Relaxed structures: HfCo2

In HfCo2, every Hf atom was replaced by Ti, Zr, Lu or Ta. Each began in the structure of HfCo2, and the atoms and the lattice relaxed within its symmetry.

LuCo2 (Fd-3m), spin-polarized, relaxed in PBE (GPAW):
{"group": "Fd-3m", "origin": 2, "cell": {"a": 7.078}, "sites": [["Co", "16d", 0, 0, 0.5], ["Lu", "8a", 0.125, 0.125, 0.125]]}

TaCo2 (Fd-3m), held on the lattice of HfCo2, spin-polarized, relaxed in PBE (GPAW):
{"group": "Fd-3m", "origin": 2, "cell": {"a": 6.893}, "sites": [["Co", "16d", 0, 0, 0.5], ["Ta", "8a", 0.125, 0.125, 0.125]]}
